Relaxed structures: RuO4

Biaxial strain was applied to RuO4 in the (111) plane. Positive strain is tensile. The atoms and the rest of the lattice relaxed, so that the only stress is the imposed one.

RuO4 (P-43n), relaxed in r2SCAN+D3(BJ) (VASP):
{"group": "P-43n", "cell": {"a": 8.341}, "sites": [["O", "8e", 0.1169, 0.1169, 0.8831], ["O", "24i", 0.1163, 0.3663, 0.6179], ["Ru", "2a", 0, 0, 0], ["Ru", "6c", 0, 0.25, 0.5]]}

RuO4 (P-43n), relaxed in rev-vdW-DF2 (VASP):
{"group": "P-43n", "cell": {"a": 8.487}, "sites": [["O", "8e", 0.1157, 0.1157, 0.8843], ["O", "24i", 0.1152, 0.3652, 0.6166], ["Ru", "2a", 0, 0, 0], ["Ru", "6c", 0, 0.25, 0.5]]}

RuO4 (P-43n), -2.4% biaxial strain in the (111) plane, relaxed in r2SCAN+D3(BJ) (VASP):
{"group": "R3c", "cell": {"a": 11.513, "c": 14.665}, "sites": [["O", "6a", 0, 0, 0.3856], ["O", "18b", 0.003, 0.2578, 0.8775], ["O", "18b", 0.0042, 0.4973, 0.8778], ["O", "18b", 0.0793, 0.1595, 0.5393], ["O", "18b", 0.083, 0.4158, 0.0316], ["O", "18b", 0.1694, 0.0793, 0.2119], ["Ru", "6a", 0, 0, 0.0007], ["Ru", "18b", 0.0004, 0.2499, 0.2498]]}

RuO4 (P-43n), -2.4% biaxial strain in the (111) plane, relaxed in rev-vdW-DF2 (VASP):
{"group": "R3c", "cell": {"a": 11.717, "c": 14.916}, "sites": [["O", "6a", 0, 0, 0.3867], ["O", "18b", 0.0037, 0.2597, 0.8778], ["O", "18b", 0.0052, 0.4969, 0.8784], ["O", "18b", 0.0787, 0.1579, 0.5388], ["O", "18b", 0.083, 0.4156, 0.0305], ["O", "18b", 0.1702, 0.0784, 0.2123], ["Ru", "6a", 0, 0, 0.0006], ["Ru", "18b", 0.0005, 0.2499, 0.2498]]}

RuO4 (P-43n), -1.2% biaxial strain in the (111) plane, relaxed in r2SCAN+D3(BJ) (VASP):
{"group": "R3c", "cell": {"a": 11.654, "c": 14.546}, "sites": [["O", "6a", 0, 0, 0.3843], ["O", "18b", 0.0039, 0.2594, 0.8774], ["O", "18b", 0.0052, 0.4963, 0.8775], ["O", "18b", 0.0787, 0.1577, 0.5392], ["O", "18b", 0.0829, 0.4157, 0.0326], ["O", "18b", 0.1707, 0.0786, 0.2118], ["Ru", "6a", 0, 0, 0.0004], ["Ru", "18b", 0.0002, 0.25, 0.2499]]}

RuO4 (P-43n), -1.2% biaxial strain in the (111) plane, relaxed in rev-vdW-DF2 (VASP):
{"group": "R3c", "cell": {"a": 11.861, "c": 14.804}, "sites": [["O", "6a", 0, 0, 0.3855], ["O", "18b", 0.0047, 0.2612, 0.8777], ["O", "18b", 0.0061, 0.4956, 0.8781], ["O", "18b", 0.0779, 0.156, 0.5387], ["O", "18b", 0.0828, 0.4157, 0.0314], ["O", "18b", 0.1715, 0.0778, 0.2122], ["Ru", "6a", 0, 0, 0.0004], ["Ru", "18b", 0.0003, 0.25, 0.2499]]}

RuO4 (P-43n), +1.2% biaxial strain in the (111) plane, relaxed in r2SCAN+D3(BJ) (VASP):
{"group": "R3c", "cell": {"a": 11.937, "c": 14.349}, "sites": [["O", "6a", 0, 0, 0.118], ["O", "18b", 0.0004, 0.2508, 0.6322], ["O", "18b", 0.0764, 0.4042, 0.7892], ["O", "18b", 0.0777, 0.1733, 0.7884], ["O", "18b", 0.154, 0.0769, 0.9612], ["O", "18b", 0.1609, 0.3408, 0.4562], ["Ru", "6a", 0, 0, 0.0003], ["Ru", "18b", 0.0003, 0.2502, 0.7499]]}

RuO4 (P-43n), +1.2% biaxial strain in the (111) plane, relaxed in rev-vdW-DF2 (VASP):
{"group": "R3c", "cell": {"a": 12.149, "c": 14.595}, "sites": [["O", "6a", 0, 0, 0.1169], ["O", "18b", 0.0003, 0.2507, 0.6334], ["O", "18b", 0.0757, 0.4025, 0.7888], ["O", "18b", 0.0768, 0.1741, 0.788], ["O", "18b", 0.1524, 0.0762, 0.9616], ["O", "18b", 0.16, 0.3414, 0.4558], ["Ru", "6a", 0, 0, 0.0004], ["Ru", "18b", 0.0002, 0.2502, 0.7499]]}

RuO4 (P-43n), +2.4% biaxial strain in the (111) plane, relaxed in r2SCAN+D3(BJ) (VASP):
{"group": "R3c", "cell": {"a": 12.079, "c": 14.26}, "sites": [["O", "6a", 0, 0, 0.1191], ["O", "18b", 0.0004, 0.2505, 0.6314], ["O", "18b", 0.0758, 0.4027, 0.789], ["O", "18b", 0.0776, 0.1748, 0.7886], ["O", "18b", 0.1523, 0.076, 0.9613], ["O", "18b", 0.16, 0.342, 0.4565], ["Ru", "6a", 0, 0, 0.0006], ["Ru", "18b", 0.0006, 0.2504, 0.7499]]}

RuO4 (P-43n), +2.4% biaxial strain in the (111) plane, relaxed in rev-vdW-DF2 (VASP):
{"group": "R3c", "cell": {"a": 12.293, "c": 14.496}, "sites": [["O", "6a", 0, 0, 0.118], ["O", "18b", 0.0751, 0.4011, 0.7886], ["O", "18b", 0.0766, 0.1755, 0.7882], ["O", "18b", 0.083, 0.4163, 0.2992], ["O", "18b", 0.1507, 0.0752, 0.9617], ["O", "18b", 0.1589, 0.3426, 0.4563], ["Ru", "6a", 0, 0, 0.0007], ["Ru", "18b", 0.0005, 0.2504, 0.7498]]}

RuO4 (P-43n), +2.4% biaxial strain in the (111) plane, other dimensions held, relaxed in r2SCAN+D3(BJ) (VASP):
{"group": "R3c", "cell": {"a": 12.079, "c": 14.447}, "sites": [["O", "6a", 0, 0, 0.1172], ["O", "18b", 0.0001, 0.2507, 0.633], ["O", "18b", 0.0758, 0.4025, 0.7888], ["O", "18b", 0.0769, 0.1744, 0.7882], ["O", "18b", 0.1523, 0.076, 0.9614], ["O", "18b", 0.1597, 0.3414, 0.4561], ["Ru", "6a", 0, 0, 0.0003], ["Ru", "18b", 0.0003, 0.2503, 0.7499]]}

RuO4 (P-43n), +2.4% biaxial strain in the (111) plane, other dimensions held, relaxed in rev-vdW-DF2 (VASP):
{"group": "R3c", "cell": {"a": 12.293, "c": 14.703}, "sites": [["O", "6a", 0, 0, 0.116], ["O", "18b", 0.0001, 0.2505, 0.6343], ["O", "18b", 0.075, 0.4009, 0.7884], ["O", "18b", 0.0761, 0.1752, 0.7879], ["O", "18b", 0.1507, 0.0753, 0.9619], ["O", "18b", 0.1589, 0.3422, 0.4556], ["Ru", "6a", 0, 0, 0.0003], ["Ru", "18b", 0.0003, 0.2503, 0.7499]]}
